Relaxed structures: Tl2ClI

Biaxial strain was applied to Tl2ClI in the (001) plane. Positive strain is tensile. Indices refer to the conventional cell of the ordered crystal (Amm2). The atoms and the rest of the lattice relaxed, so that the only stress is the imposed one.

Tl2ClI (Amm2), unstable to distortion according to a learned potential, relaxed in optB88-vdW (SIESTA):
{"group": "Amm2", "cell": {"a": 5.157, "b": 4.494, "c": 12.659}, "sites": [["Cl", "2b", 0.5, 0, 0.8663], ["I", "2a", 0, 0, 0.1192], ["Tl", "2a", 0, 0, 0.3869], ["Tl", "2b", 0.5, 0, 0.6276]]}

Tl2ClI (Amm2), -0.8% biaxial strain in the (001) plane, relaxed in rev-vdW-DF2 (Quantum ESPRESSO):
{"group": "Amm2", "cell": {"a": 4.981, "b": 4.489, "c": 12.546}, "sites": [["Cl", "2b", 0.5, 0, 0.8591], ["I", "2a", 0, 0, 0.1288], ["Tl", "2a", 0, 0, 0.3914], ["Tl", "2b", 0.5, 0, 0.6207]]}

Tl2ClI (Amm2), -0.8% biaxial strain in the (001) plane, relaxed in optB88-vdW (SIESTA):
{"group": "Amm2", "cell": {"a": 5.116, "b": 4.458, "c": 12.716}, "sites": [["Cl", "2b", 0.5, 0, 0.8659], ["I", "2a", 0, 0, 0.1198], ["Tl", "2a", 0, 0, 0.3868], ["Tl", "2b", 0.5, 0, 0.6274]]}

Tl2ClI (Amm2), -1.6% biaxial strain in the (001) plane, relaxed in rev-vdW-DF2 (Quantum ESPRESSO):
{"group": "Amm2", "cell": {"a": 4.941, "b": 4.453, "c": 12.587}, "sites": [["Cl", "2b", 0.5, 0, 0.858], ["I", "2a", 0, 0, 0.1314], ["Tl", "2a", 0, 0, 0.3921], ["Tl", "2b", 0.5, 0, 0.6185]]}

Tl2ClI (Amm2), -1.6% biaxial strain in the (001) plane, relaxed in optB88-vdW (SIESTA):
{"group": "Amm2", "cell": {"a": 5.075, "b": 4.422, "c": 12.76}, "sites": [["Cl", "2b", 0.5, 0, 0.8652], ["I", "2a", 0, 0, 0.1211], ["Tl", "2a", 0, 0, 0.387], ["Tl", "2b", 0.5, 0, 0.6267]]}

Tl2ClI (Amm2), -2.4% biaxial strain in the (001) plane, relaxed in rev-vdW-DF2 (Quantum ESPRESSO):
{"group": "Amm2", "cell": {"a": 4.901, "b": 4.417, "c": 12.633}, "sites": [["Cl", "2b", 0.5, 0, 0.8566], ["I", "2a", 0, 0, 0.1349], ["Tl", "2a", 0, 0, 0.3932], ["Tl", "2b", 0.5, 0, 0.6153]]}

Tl2ClI (Amm2), -2.4% biaxial strain in the (001) plane, relaxed in optB88-vdW (SIESTA):
{"group": "Amm2", "cell": {"a": 5.034, "b": 4.386, "c": 12.795}, "sites": [["Cl", "2b", 0.5, 0, 0.8641], ["I", "2a", 0, 0, 0.1234], ["Tl", "2a", 0, 0, 0.3877], ["Tl", "2b", 0.5, 0, 0.6248]]}

Tl2ClI (Amm2), -2.4% biaxial strain in the (001) plane, other dimensions held, relaxed in rev-vdW-DF2 (Quantum ESPRESSO):
{"group": "Amm2", "cell": {"a": 4.901, "b": 4.417, "c": 12.51}, "sites": [["Cl", "2b", 0.5, 0, 0.8573], ["I", "2a", 0, 0, 0.1344], ["Tl", "2a", 0, 0, 0.3939], ["Tl", "2b", 0.5, 0, 0.6144]]}

Tl2ClI (Amm2), -2.4% biaxial strain in the (001) plane, other dimensions held, relaxed in optB88-vdW (SIESTA):
{"group": "Amm2", "cell": {"a": 5.034, "b": 4.386, "c": 12.66}, "sites": [["Cl", "2b", 0.5, 0, 0.8638], ["I", "2a", 0, 0, 0.1256], ["Tl", "2a", 0, 0, 0.3893], ["Tl", "2b", 0.5, 0, 0.6213]]}
